Relaxed structures from a DFT study of interstitial P in YOF (R-3m)

They can include metastable forms and reference structures, such as a clean host or a free molecule. Learned potentials proposed many of the starting structures, and made any amorphous part.

A periodic cell (F22O22PY22, net moment 1 μB), relaxed in HSE06:
67
Lattice="7.5924 -6.5752 0 -7.5924 -2.1917 6.2998 -1.8981 -7.6711 -6.2998" pbc="T T T"
Y 3.731 -13.145 -4.571
Y -1.901 -9.857 -4.487
Y -0.22 -6.445 -4.47
Y 1.877 -10.083 -4.44
O -0.036 -11.081 -4.071
O -2.03 -7.621 -4.065
O 3.836 -10.99 -3.948
F 0.051 -8.706 -3.394
O 0.017 -13.146 -2.333
O -1.975 -9.913 -2.269
O 1.969 -9.906 -2.266
O -3.822 -6.585 -2.304
O 0.001 -6.435 -2.275
O 5.73 -9.773 -2.246
Y -0.029 -10.948 -1.776
Y -1.875 -7.692 -1.797
Y 1.822 -7.706 -1.801
Y 5.627 -7.605 -1.774
Y -3.85 -10.965 -1.72
Y 3.835 -10.979 -1.713
Y -5.709 -7.666 -1.749
Y 0.016 -4.3 -1.712
F -0.154 -15.287 -0.798
F -1.842 -12.092 -0.737
F 1.89 -12.01 -0.722
F -0.02 -8.759 -0.716
F -3.664 -8.665 -0.725
F 3.759 -8.718 -0.719
F -1.92 -5.469 -0.716
F 1.918 -5.416 -0.708
F 0.294 -2.057 -0.508
P -5.963 -10.004 0.488
F 1.856 -7.65 0.587
F 5.695 -7.696 0.615
F -1.956 -14.207 0.692
F -3.686 -11.129 0.653
F -0.02 -10.932 0.66
F -1.834 -7.603 0.659
F -5.762 -7.479 0.695
F -3.792 -4.351 0.674
F -0.053 -4.363 0.652
F 3.815 -4.397 0.697
Y -3.674 -8.645 1.633
Y -1.918 -12.009 1.747
Y 3.814 -8.752 1.686
Y -0.015 -8.745 1.696
Y 1.88 -5.535 1.702
Y -5.728 -5.442 1.682
Y -1.884 -5.422 1.72
O -5.535 -9.778 2.11
O -1.915 -9.812 2.245
O 1.884 -9.814 2.217
O -3.777 -6.53 2.245
O -0.005 -6.566 2.273
O 3.775 -6.596 2.259
O -7.654 -6.5 2.304
O -1.902 -3.255 2.284
O -3.862 -8.76 3.926
O -0.049 -8.782 3.942
O -5.727 -5.452 3.906
O -3.827 -2.188 3.936
O -1.903 -5.462 3.963
Y -5.732 -3.268 4.415
Y -3.824 -6.564 4.488
Y -0.014 -6.544 4.514
F -3.862 -4.519 5.485
F -1.938 -7.653 5.562

A periodic cell (F22O22PY22, charge -1), relaxed in HSE06:
67
Lattice="7.5924 -6.5752 0 -7.5924 -2.1917 6.2998 -1.8981 -7.6711 -6.2998" pbc="T T T"
F 1.942 -11.922 -5.623
F -0.059 -8.739 -5.631
Y 3.825 -13.134 -4.574
Y -1.963 -9.836 -4.6
Y 1.89 -9.785 -4.544
O 3.75 -10.948 -3.995
O -1.909 -7.638 -4.008
O 1.852 -7.637 -4.021
O 0.027 -10.798 -3.948
O -2.013 -9.859 -2.376
O 5.676 -9.877 -2.378
O -0.001 -12.996 -2.262
O 1.887 -9.81 -2.271
O -3.792 -6.552 -2.285
O -0.032 -6.598 -2.241
Y -3.876 -10.948 -1.789
Y 5.655 -7.687 -1.786
Y -5.749 -7.643 -1.777
Y -0.063 -10.892 -1.735
Y 3.763 -10.932 -1.734
Y -1.956 -7.695 -1.725
Y 1.89 -7.653 -1.734
Y -0.082 -4.38 -1.703
F -3.943 -8.866 -0.773
F 1.898 -12.062 -0.707
F -5.756 -12 -0.702
F -1.989 -12.024 -0.734
F 3.957 -8.791 -0.731
F -7.652 -8.742 -0.719
F -0.117 -2.105 -0.741
F -0.35 -8.905 -0.61
F -1.904 -5.254 -0.601
F 2.117 -5.697 -0.54
F 1.882 -8.433 0.361
F -2.45 -7.436 0.477
F 0.345 -4.061 0.519
F -1.939 -14.235 0.629
F -0.013 -11.144 0.666
F -3.858 -10.971 0.679
F -5.741 -7.692 0.652
F 5.679 -7.614 0.71
F -3.962 -4.372 0.669
Y -1.969 -12.107 1.702
Y 0.084 -9.145 1.74
Y -7.633 -8.778 1.742
Y -3.821 -8.772 1.701
Y 3.643 -8.706 1.747
P -0.031 -6.637 1.663
Y -5.781 -5.6 1.78
Y -2.262 -5.381 1.759
Y 2.079 -5.24 1.754
O -1.956 -9.916 2.203
O -2.016 -3.253 2.23
O -7.659 -6.643 2.306
O 3.863 -6.497 2.256
O 1.922 -10.1 2.411
O -3.951 -6.597 2.376
O 1.278 -7.274 2.542
O -3.818 -8.796 3.944
O -0.083 -8.855 4.002
O -2.001 -5.465 3.979
O -3.891 -2.16 3.963
O -5.771 -5.591 4.115
Y 0.016 -6.611 4.419
Y -3.838 -6.615 4.594
Y -5.751 -3.317 4.588
F -1.94 -7.664 5.58

A periodic cell (F22O22PY22, charge -2, net moment 1 μB), relaxed in HSE06:
67
Lattice="7.5924 -6.5752 0 -7.5924 -2.1917 6.2998 -1.8981 -7.6711 -6.2998" pbc="T T T"
F 1.896 -12.084 -5.487
Y 3.783 -13.111 -4.555
Y 1.903 -9.846 -4.513
Y -1.786 -9.742 -4.449
Y -0.06 -6.434 -4.239
O 0.014 -11.001 -4.013
O 3.879 -10.964 -4.019
O -2.018 -7.539 -3.885
F -0.018 -8.695 -2.982
O 2.043 -9.876 -2.27
O 5.69 -9.819 -2.269
O 0.013 -12.986 -2.196
O -1.994 -9.891 -2.178
O -3.846 -6.57 -2.24
O 0.009 -6.389 -2.058
Y 0.039 -10.827 -1.763
Y -5.713 -7.726 -1.783
Y -3.797 -11.046 -1.747
Y 3.843 -10.98 -1.732
Y -1.887 -7.683 -1.702
Y 1.871 -7.667 -1.739
Y 5.663 -7.664 -1.73
Y 0.051 -4.24 -1.651
F -2.029 -12.138 -0.656
F 1.946 -11.984 -0.669
F 3.807 -8.73 -0.658
F -1.922 -5.448 -0.674
F 1.991 -5.356 -0.681
F 0.009 -2.153 -0.708
F -5.347 -12.327 -0.629
F -3.881 -8.715 -0.637
F 0.049 -8.746 -0.559
P -7.396 -10.475 0.334
F -1.678 -14.272 0.62
F -0.09 -11.007 0.602
F -5.947 -7.622 0.589
F -3.802 -10.902 0.742
F -1.898 -7.658 0.666
F 1.948 -7.562 0.659
F 5.742 -7.619 0.668
F -3.731 -4.356 0.68
F 0.041 -4.353 0.673
Y -5.705 -5.509 1.626
Y -1.891 -12.012 1.726
Y -3.781 -8.761 1.734
Y -0.03 -8.695 1.707
Y 3.868 -8.741 1.697
Y -1.873 -5.422 1.678
Y 1.932 -5.489 1.794
O 1.87 -9.88 1.996
O -3.821 -6.583 2.213
O -0.018 -6.523 2.22
O -1.815 -3.262 2.233
O -1.909 -9.85 2.256
O 3.874 -6.572 2.29
O -5.613 -9.71 2.357
O -7.595 -6.433 2.388
F 1.895 -7.627 3.603
O -0.153 -8.799 3.944
O -1.856 -5.532 3.871
O -5.624 -5.44 3.914
O -3.684 -2.335 3.912
O -3.763 -8.742 4.032
Y -5.748 -3.269 4.176
Y -3.768 -6.562 4.514
Y 0.026 -6.57 4.491
F -1.871 -7.567 5.646

A periodic cell (F22O22PY22, charge -3), relaxed in HSE06:
67
Lattice="7.5924 -6.5752 0 -7.5924 -2.1917 6.2998 -1.8981 -7.6711 -6.2998" pbc="T T T"
Y 3.771 -13.103 -4.552
Y -1.759 -9.697 -4.522
Y 1.859 -9.732 -4.54
Y -0.001 -6.489 -4.269
O 0.012 -11.001 -4.012
O 3.847 -10.966 -4.04
O -2.031 -7.518 -3.87
O 2.052 -7.473 -3.829
F -0.002 -8.69 -3.008
O 2.031 -9.862 -2.254
O 5.649 -9.854 -2.322
O 0.013 -12.997 -2.183
O -1.986 -9.878 -2.189
O -3.869 -6.572 -2.229
O 0 -6.413 -2.054
Y -3.782 -11.034 -1.763
Y 3.814 -10.984 -1.756
Y 0.036 -10.819 -1.781
Y -5.722 -7.755 -1.765
Y -1.889 -7.681 -1.716
Y 1.889 -7.65 -1.699
Y 5.672 -7.693 -1.74
Y 0.034 -4.272 -1.679
F -2.036 -12.129 -0.668
F 1.931 -11.982 -0.659
F 3.815 -8.734 -0.657
F -1.931 -5.442 -0.681
F 1.982 -5.383 -0.7
F -0.162 -2.256 -0.75
F -5.296 -12.326 -0.615
F -3.865 -8.716 -0.637
F 0.05 -8.746 -0.56
P -7.464 -10.504 0.323
F -1.66 -14.232 0.634
F -0.1 -11.011 0.596
F -5.881 -7.612 0.62
F -1.889 -7.65 0.669
F 1.957 -7.562 0.68
F 5.716 -7.594 0.672
F -3.733 -4.361 0.673
F 0.057 -4.387 0.666
F -3.798 -10.875 0.752
F 3.771 -4.439 0.777
Y -5.7 -5.504 1.641
Y -1.902 -12.04 1.714
Y -0.024 -8.705 1.71
Y 3.865 -8.746 1.704
Y -1.86 -5.416 1.678
Y -3.763 -8.745 1.756
Y 1.934 -5.478 1.806
O 1.868 -9.884 1.99
O -3.804 -6.566 2.229
O -0.013 -6.53 2.225
O -1.817 -3.263 2.213
O -1.904 -9.86 2.25
O 3.867 -6.571 2.304
O -7.581 -6.446 2.377
F 1.891 -7.639 3.587
O -0.168 -8.804 3.929
O -1.841 -5.527 3.869
O -5.626 -5.446 3.931
O -3.674 -2.334 3.9
O -3.704 -8.708 4.074
Y -5.762 -3.272 4.214
Y 0.031 -6.592 4.505
Y -3.755 -6.548 4.54
F -1.831 -7.533 5.669

A periodic cell (F22O22PY22, charge +5), relaxed in DD-RSH-CAM:
67
Lattice="7.5924 -6.5752 0 -7.5924 -2.1917 6.2998 -1.8981 -7.6711 -6.2998" pbc="T T T"
Y 3.715 -13.315 -4.579
Y -1.989 -9.826 -4.64
O 0.405 -10.454 -4.133
O -1.938 -7.716 -4.051
O 1.926 -7.697 -4.047
O 2.834 -11.085 -3.852
P 1.462 -11.043 -3.215
O 0.8 -12.309 -2.721
O 5.539 -10.002 -2.362
O -0.021 -6.609 -2.369
O -1.867 -9.921 -2.325
O -5.735 -9.832 -2.264
O -3.748 -6.54 -2.299
O 1.669 -10.083 -2.048
Y -3.824 -10.939 -1.892
Y -1.884 -7.667 -1.784
Y 1.877 -7.632 -1.795
Y -0.015 -4.411 -1.768
Y -5.587 -7.7 -1.68
Y 5.598 -7.742 -1.74
Y 3.905 -11.083 -1.411
Y -0.3 -10.807 -1.207
F -0.085 -14.695 -0.838
F 1.778 -5.588 -0.773
F -1.713 -12.305 -0.706
F 3.693 -8.86 -0.743
F -3.747 -8.788 -0.71
F -0.092 -2.283 -0.701
F -0.075 -8.73 -0.614
F -1.808 -5.476 -0.604
F 1.916 -12.12 -0.49
F -7.584 -10.66 0.386
F -3.618 -11.139 0.536
F 3.598 -4.409 0.496
F 1.864 -7.71 0.637
F -5.668 -7.776 0.718
F 5.633 -7.71 0.68
F -1.836 -7.629 0.791
F -3.731 -4.411 0.778
F -0.07 -10.927 0.896
F 0.195 -4.33 0.862
F -2.26 -14.117 0.961
Y -5.672 -11.571 1.013
Y 1.923 -5.677 1.481
Y -7.637 -8.699 1.732
Y -1.816 -12.029 1.797
Y 3.745 -8.802 1.75
Y -3.739 -8.686 1.75
Y -0.03 -8.719 1.845
Y -5.662 -5.539 1.775
Y -1.833 -5.496 1.804
O -1.932 -9.881 2.326
O 1.863 -9.873 2.255
O -7.605 -6.577 2.286
O -3.763 -6.575 2.294
O 3.74 -6.646 2.3
O -1.892 -3.266 2.253
O 0.163 -6.539 2.48
O -3.847 -8.795 3.996
O -5.75 -5.529 4
O -1.915 -5.487 4.011
O -0.085 -8.82 4.06
Y -5.786 -3.347 4.414
Y -3.844 -6.616 4.51
Y -0.237 -6.71 4.676
F -3.828 -4.367 5.267
F -1.978 -7.733 5.639

A periodic cell (F22O22PY22, charge +4, net moment 1 μB), relaxed in DD-RSH-CAM:
67
Lattice="7.5924 -6.5752 0 -7.5924 -2.1917 6.2998 -1.8981 -7.6711 -6.2998" pbc="T T T"
F 0.021 -8.819 -5.682
Y 1.87 -9.866 -4.596
Y -1.869 -9.829 -4.601
Y 3.832 -13.201 -4.548
O 3.763 -10.982 -4.081
O -0.025 -10.982 -4.03
O -1.846 -7.703 -4.05
O 1.932 -7.705 -4.04
O -0.05 -13.243 -2.368
O 1.859 -9.877 -2.37
O -1.936 -9.887 -2.346
O 5.634 -9.813 -2.334
O -3.786 -6.598 -2.316
O 0.038 -6.57 -2.326
Y 3.717 -10.946 -1.893
Y -0.005 -4.344 -1.903
Y -0.029 -10.96 -1.807
Y -3.808 -10.888 -1.758
Y -5.627 -7.675 -1.792
Y -1.875 -7.708 -1.815
Y 1.886 -7.707 -1.793
Y 5.689 -7.64 -1.741
Y -1.59 -14.316 -1.338
F -1.892 -5.42 -1.003
F 0.047 -2.174 -0.861
F 1.787 -12.105 -0.774
F -3.871 -8.841 -0.752
F -1.926 -12.11 -0.724
F 0.059 -8.815 -0.743
F 3.694 -8.695 -0.675
F 1.849 -5.53 -0.643
F -7.379 -8.726 -0.549
F -1.91 -7.735 0.459
F -3.789 -10.963 0.65
F -0.05 -10.959 0.646
F -3.915 -4.448 0.551
F 0.033 -4.354 0.561
F 5.71 -7.82 0.701
F 3.719 -4.398 0.73
F -1.846 -14.279 0.797
F 1.71 -7.568 0.888
F -5.4 -7.509 0.889
Y -1.927 -5.08 1.073
Y -0.015 -8.885 1.618
Y -5.857 -5.419 1.606
Y -1.959 -12.05 1.738
Y -3.782 -8.901 1.653
Y 3.742 -8.708 1.718
Y 1.972 -5.446 1.747
Y -7.542 -8.809 1.786
O 1.848 -9.89 2.244
O -7.624 -6.55 2.218
O -1.884 -9.851 2.283
O 3.809 -6.566 2.267
O -0.568 -6.524 2.262
O -1.941 -3.366 2.276
O -3.105 -6.575 2.363
P -1.797 -6.863 3.106
O -5.608 -5.577 3.854
O -3.813 -2.207 3.943
O -3.822 -8.682 3.95
O 0.061 -8.601 3.966
O -1.801 -5.868 4.256
Y -5.657 -3.335 4.488
Y -4.019 -6.672 4.843
F -3.743 -4.458 5.502
F -1.916 -7.817 5.784

A periodic cell (F22O22PY22, charge +3), relaxed in DD-RSH-CAM:
67
Lattice="7.5924 -6.5752 0 -7.5924 -2.1917 6.2998 -1.8981 -7.6711 -6.2998" pbc="T T T"
F 0.014 -8.806 -5.677
Y 1.875 -9.87 -4.597
Y -1.87 -9.814 -4.611
Y 3.825 -13.199 -4.545
O 3.769 -10.989 -4.078
O -0.024 -10.978 -4.027
O -1.853 -7.694 -4.037
O 1.918 -7.716 -4.049
O -0.067 -13.246 -2.371
O 1.866 -9.892 -2.366
O -1.93 -9.894 -2.344
O 5.642 -9.822 -2.322
O -3.786 -6.599 -2.312
O 0.025 -6.574 -2.323
Y 3.735 -10.941 -1.878
Y -0.005 -4.348 -1.886
Y -0.03 -10.97 -1.794
Y -3.803 -10.926 -1.773
Y -5.641 -7.686 -1.786
Y -1.881 -7.718 -1.795
Y 1.875 -7.716 -1.79
Y 5.707 -7.582 -1.784
Y -1.65 -14.338 -1.403
F -1.887 -5.441 -0.949
F 1.791 -12.121 -0.768
F -3.873 -8.846 -0.759
F 0.043 -2.197 -0.833
F -1.905 -12.11 -0.708
F 0.056 -8.827 -0.738
F 3.693 -8.697 -0.667
F -7.394 -8.689 -0.55
F 1.85 -5.519 -0.642
F -1.912 -7.813 0.48
F -3.902 -4.423 0.53
F 0.042 -4.333 0.567
F -3.787 -10.966 0.65
F -0.023 -10.961 0.66
F 5.712 -7.745 0.676
F 3.714 -4.408 0.722
F -1.85 -14.29 0.761
F 1.708 -7.573 0.886
F -5.417 -7.536 0.885
Y -1.92 -5.06 1.137
Y -5.818 -5.431 1.619
Y -1.944 -12.066 1.732
Y -3.768 -8.893 1.677
Y -0.021 -8.872 1.675
Y 3.737 -8.697 1.707
Y 1.937 -5.444 1.745
Y -7.543 -8.803 1.777
O 1.88 -9.905 2.226
O -7.612 -6.558 2.224
O -0.556 -6.484 2.247
O -1.934 -3.283 2.246
O -1.879 -9.912 2.278
O 3.796 -6.558 2.273
O -3.161 -6.511 2.315
P -1.837 -6.91 3.094
O -5.607 -5.589 3.865
O -3.804 -2.213 3.944
O -3.895 -8.731 3.962
O 0.183 -8.697 4.004
O -1.833 -5.736 4.151
Y -5.641 -3.352 4.494
Y -3.986 -6.682 4.816
F -3.754 -4.463 5.54
F -1.91 -7.75 5.764

A periodic cell (F22O22PY22, charge +2, net moment 1 μB), relaxed in DD-RSH-CAM:
67
Lattice="7.5924 -6.5752 0 -7.5924 -2.1917 6.2998 -1.8981 -7.6711 -6.2998" pbc="T T T"
F -0.097 -8.756 -5.656
F 1.989 -11.999 -5.51
Y 1.683 -9.83 -4.673
Y -1.978 -9.851 -4.581
Y 3.791 -13.188 -4.529
O -0.082 -10.94 -4.082
O 1.841 -7.719 -4.023
O -1.915 -7.633 -3.996
O 3.828 -10.759 -3.903
P 4.138 -9.395 -3.146
O 5.5 -9.775 -2.417
O 0.024 -13.132 -2.337
O 1.816 -9.991 -2.297
O -5.727 -9.868 -2.279
O -1.937 -9.835 -2.334
O -3.84 -6.552 -2.284
O 0.034 -6.56 -2.284
Y -3.829 -10.93 -1.767
Y -0.056 -10.944 -1.836
Y 1.927 -7.735 -1.753
Y -5.733 -7.716 -1.73
Y -1.888 -7.675 -1.737
Y 0.065 -4.432 -1.701
Y 3.585 -11.185 -1.366
F -1.829 -12.032 -0.787
F -0.118 -2.23 -0.797
F -5.75 -12.058 -0.676
F -3.803 -8.73 -0.694
F -0.011 -8.745 -0.727
F 1.937 -5.456 -0.681
F -1.94 -5.381 -0.744
F 1.842 -12.181 -0.589
F -7.605 -8.703 -0.649
F 3.77 -8.887 -0.53
F -3.741 -10.979 0.541
F 0.105 -10.915 0.584
F -0.027 -4.392 0.65
F -1.943 -14.136 0.723
F -1.894 -7.604 0.658
F 1.897 -7.645 0.672
F 5.711 -7.595 0.669
F -5.682 -7.707 0.777
F -3.832 -4.498 0.804
Y -1.6 -11.955 1.389
Y -3.77 -8.811 1.746
Y 0.06 -8.704 1.707
Y 1.906 -5.486 1.722
Y 3.77 -8.757 1.757
Y -7.6 -8.746 1.756
Y -5.648 -5.523 1.834
Y -1.878 -5.489 1.778
O -1.745 -9.813 2.247
O 1.893 -9.875 2.307
O -3.77 -6.627 2.345
O 3.813 -6.59 2.3
O -7.601 -6.519 2.318
O 0.02 -6.546 2.295
O -1.935 -3.27 2.269
O -3.755 -8.777 4.039
O 0.043 -8.694 4.019
O -5.688 -5.499 4.038
O -1.886 -5.452 4.009
Y 0.035 -6.531 4.53
Y -5.702 -3.284 4.541
Y -1.798 -9.66 4.608
Y -3.77 -6.574 4.571
F -1.868 -7.62 5.624

A periodic cell (F22O22PY22, charge +1), relaxed in DD-RSH-CAM:
67
Lattice="7.5924 -6.5752 0 -7.5924 -2.1917 6.2998 -1.8981 -7.6711 -6.2998" pbc="T T T"
F -0.082 -8.762 -5.644
F 1.979 -12.013 -5.514
Y 1.695 -9.853 -4.635
Y -1.975 -9.847 -4.584
Y 3.798 -13.16 -4.504
O -0.102 -10.963 -4.09
O 1.855 -7.727 -4.025
O -1.905 -7.632 -3.993
O 3.798 -10.831 -3.859
P 4.149 -9.382 -3.137
O 5.608 -9.769 -2.455
O 0.014 -13.144 -2.329
O 1.697 -9.974 -2.3
O -5.721 -9.867 -2.266
O -1.946 -9.837 -2.336
O -3.835 -6.577 -2.272
O 0.042 -6.569 -2.286
Y -0.092 -10.963 -1.814
Y -3.83 -10.937 -1.769
Y 1.948 -7.78 -1.764
Y -5.721 -7.704 -1.717
Y -1.889 -7.664 -1.731
Y 0.041 -4.425 -1.735
Y 3.587 -11.118 -1.431
F -1.857 -12.045 -0.768
F -1.938 -5.381 -0.769
F -0.09 -2.215 -0.775
F -5.767 -12.082 -0.679
F -3.788 -8.738 -0.694
F -0.031 -8.733 -0.691
F 1.935 -5.435 -0.68
F 1.836 -12.156 -0.612
F -7.595 -8.707 -0.639
F 3.781 -8.872 -0.459
F -3.775 -10.979 0.483
F 0.083 -10.919 0.603
F -1.901 -7.565 0.638
F -0.047 -4.397 0.639
F -1.941 -14.153 0.722
F 1.905 -7.626 0.67
F 5.728 -7.581 0.676
F -5.667 -7.711 0.75
F -3.828 -4.508 0.785
Y -1.656 -11.937 1.453
Y 0.083 -8.688 1.702
Y 1.901 -5.484 1.719
Y -3.745 -8.856 1.75
Y -7.588 -8.75 1.755
Y 3.779 -8.748 1.768
Y -5.648 -5.529 1.806
Y -1.892 -5.495 1.763
O -1.703 -9.708 2.246
O 1.908 -9.87 2.304
O -7.576 -6.55 2.294
O -3.777 -6.639 2.343
O 3.811 -6.583 2.31
O 0.016 -6.538 2.298
O -1.936 -3.27 2.263
O -3.75 -8.789 4.043
O 0.069 -8.692 4.039
O -5.697 -5.494 4.017
O -1.897 -5.456 3.999
Y 0.028 -6.535 4.541
Y -5.693 -3.291 4.546
Y -1.784 -9.672 4.589
Y -3.785 -6.585 4.56
F -1.872 -7.618 5.61

A periodic cell (F22O22PY22, net moment 1 μB), relaxed in DD-RSH-CAM:
67
Lattice="7.5924 -6.5752 0 -7.5924 -2.1917 6.2998 -1.8981 -7.6711 -6.2998" pbc="T T T"
Y 3.736 -13.15 -4.569
Y -1.893 -9.854 -4.485
Y -0.233 -6.443 -4.459
Y 1.871 -10.085 -4.436
O -0.03 -11.085 -4.059
O -2.033 -7.619 -4.049
O 3.826 -10.992 -3.941
F 0.054 -8.704 -3.392
O 0.021 -13.143 -2.337
O -1.973 -9.914 -2.273
O 1.969 -9.905 -2.271
O -3.83 -6.584 -2.301
O -0.004 -6.436 -2.276
O 5.726 -9.768 -2.246
Y -0.033 -10.949 -1.769
Y -1.881 -7.695 -1.789
Y 1.818 -7.704 -1.797
Y 5.62 -7.6 -1.773
Y -3.845 -10.967 -1.723
Y 3.835 -10.981 -1.703
Y -5.711 -7.67 -1.747
Y 0.012 -4.303 -1.713
F -0.157 -15.284 -0.823
F -1.836 -12.1 -0.743
F 1.888 -12.006 -0.724
F -0.02 -8.757 -0.719
F -3.655 -8.661 -0.72
F 3.756 -8.716 -0.719
F -1.926 -5.466 -0.716
F 1.919 -5.406 -0.708
F 0.303 -2.063 -0.506
P -5.962 -10.006 0.512
F 5.692 -7.695 0.616
F 1.852 -7.644 0.587
F -1.952 -14.212 0.701
F -3.67 -11.136 0.65
F -0.023 -10.93 0.663
F -1.837 -7.608 0.667
F -5.763 -7.465 0.696
F -0.055 -4.364 0.652
F 3.824 -4.39 0.713
F -3.791 -4.348 0.677
Y -3.674 -8.635 1.64
Y -1.922 -12.01 1.744
Y 3.814 -8.751 1.684
Y -0.017 -8.743 1.692
Y 1.88 -5.534 1.701
Y -5.732 -5.45 1.675
Y -1.881 -5.423 1.717
O -5.529 -9.775 2.101
O -1.919 -9.809 2.245
O 1.881 -9.818 2.213
O -3.772 -6.525 2.246
O 0 -6.566 2.273
O 3.777 -6.595 2.26
O -7.665 -6.505 2.304
O -1.896 -3.255 2.282
O -3.865 -8.758 3.927
O -0.051 -8.791 3.933
O -5.734 -5.454 3.897
O -3.826 -2.192 3.929
O -1.893 -5.462 3.956
Y -5.734 -3.272 4.407
Y -3.822 -6.56 4.487
Y -0.007 -6.55 4.515
F -3.849 -4.526 5.452
F -1.939 -7.654 5.557

A periodic cell (F22O22PY22, charge -1), relaxed in DD-RSH-CAM:
67
Lattice="7.5924 -6.5752 0 -7.5924 -2.1917 6.2998 -1.8981 -7.6711 -6.2998" pbc="T T T"
F 1.944 -11.92 -5.618
F -0.056 -8.731 -5.629
Y 3.83 -13.138 -4.568
Y -1.961 -9.836 -4.599
Y 1.895 -9.784 -4.54
O 3.751 -10.95 -3.991
O 0.035 -10.798 -3.951
O -1.904 -7.641 -4.006
O 1.852 -7.639 -4.018
O -2.012 -9.865 -2.377
O 5.678 -9.875 -2.375
O 0.001 -13 -2.267
O 1.889 -9.807 -2.267
O -3.791 -6.554 -2.283
O -0.028 -6.601 -2.235
Y -3.877 -10.951 -1.79
Y 5.66 -7.686 -1.783
Y -5.747 -7.643 -1.776
Y -0.063 -10.902 -1.741
Y 3.763 -10.934 -1.733
Y -1.958 -7.699 -1.724
Y 1.9 -7.649 -1.733
Y -0.085 -4.383 -1.699
F -3.949 -8.874 -0.782
F 1.899 -12.065 -0.707
F -5.76 -11.995 -0.703
F -1.989 -12.024 -0.729
F 3.965 -8.794 -0.735
F -7.657 -8.737 -0.722
F -0.112 -2.096 -0.747
F -0.348 -8.924 -0.621
F -1.911 -5.248 -0.599
F 2.135 -5.69 -0.544
F 1.895 -8.431 0.362
F -2.479 -7.438 0.465
F 0.354 -4.038 0.506
F -1.942 -14.236 0.64
F -0.012 -11.135 0.676
F -3.862 -10.972 0.684
F -5.745 -7.693 0.655
F 5.69 -7.612 0.714
F -3.963 -4.378 0.674
Y -1.973 -12.11 1.705
Y 0.084 -9.138 1.733
Y -3.823 -8.774 1.702
Y 3.647 -8.708 1.75
P -0.035 -6.64 1.657
Y -7.633 -8.777 1.753
Y -5.789 -5.607 1.78
Y -2.275 -5.383 1.76
Y 2.094 -5.232 1.753
O -1.95 -9.922 2.201
O -2.023 -3.259 2.23
O -7.661 -6.641 2.308
O 3.864 -6.496 2.258
O 1.913 -10.1 2.408
O -3.96 -6.594 2.375
O 1.256 -7.261 2.528
O -3.809 -8.795 3.942
O -0.078 -8.858 3.996
O -2.014 -5.462 3.978
O -3.897 -2.16 3.96
O -5.774 -5.59 4.111
Y 0.017 -6.615 4.421
Y -3.836 -6.615 4.596
Y -5.751 -3.317 4.592
F -1.941 -7.663 5.582

A periodic cell (F22O22PY22, charge -2, net moment 1 μB), relaxed in DD-RSH-CAM:
67
Lattice="7.5924 -6.5752 0 -7.5924 -2.1917 6.2998 -1.8981 -7.6711 -6.2998" pbc="T T T"
F 1.903 -12.088 -5.472
Y 3.786 -13.115 -4.55
Y 1.911 -9.853 -4.504
Y -1.793 -9.75 -4.436
Y -0.058 -6.433 -4.233
O 0.014 -10.999 -4.006
O 3.88 -10.969 -4.011
O -2.018 -7.543 -3.876
F -0.02 -8.697 -2.967
O 2.044 -9.878 -2.268
O 5.685 -9.819 -2.271
O 0.013 -12.984 -2.203
O -1.997 -9.894 -2.177
O -3.848 -6.569 -2.237
O 0.009 -6.386 -2.062
Y 0.04 -10.826 -1.763
Y -5.712 -7.725 -1.789
Y -3.801 -11.049 -1.745
Y 3.843 -10.98 -1.725
Y -1.884 -7.684 -1.701
Y 1.87 -7.668 -1.739
Y 5.669 -7.663 -1.734
Y 0.049 -4.239 -1.653
F -2.04 -12.141 -0.656
F 1.949 -11.977 -0.663
F 3.812 -8.725 -0.658
F -1.927 -5.448 -0.67
F 1.994 -5.346 -0.686
F -0.008 -2.165 -0.725
F -5.326 -12.34 -0.628
F -3.884 -8.713 -0.633
F 0.049 -8.747 -0.557
P -7.402 -10.489 0.328
F -1.681 -14.266 0.628
F -0.095 -11.011 0.598
F -5.941 -7.609 0.591
F -1.897 -7.66 0.664
F 1.948 -7.554 0.658
F 5.738 -7.618 0.669
F -3.727 -4.355 0.682
F 0.039 -4.357 0.667
F -3.802 -10.904 0.752
Y -5.705 -5.509 1.623
Y -1.891 -12.014 1.725
Y -3.783 -8.766 1.74
Y -0.034 -8.69 1.696
Y 3.869 -8.74 1.69
Y -1.872 -5.424 1.675
Y 1.935 -5.484 1.789
O 1.865 -9.876 1.989
O -3.821 -6.586 2.213
O -0.014 -6.521 2.218
O -1.815 -3.266 2.233
O -1.91 -9.853 2.251
O 3.874 -6.573 2.293
O -5.609 -9.71 2.373
O -7.594 -6.436 2.386
F 1.895 -7.624 3.615
O -0.156 -8.796 3.928
O -1.855 -5.531 3.866
O -5.624 -5.43 3.908
O -3.683 -2.337 3.899
O -3.755 -8.738 4.037
Y -5.754 -3.261 4.151
Y -3.767 -6.558 4.515
Y 0.025 -6.567 4.483
F -1.868 -7.566 5.647
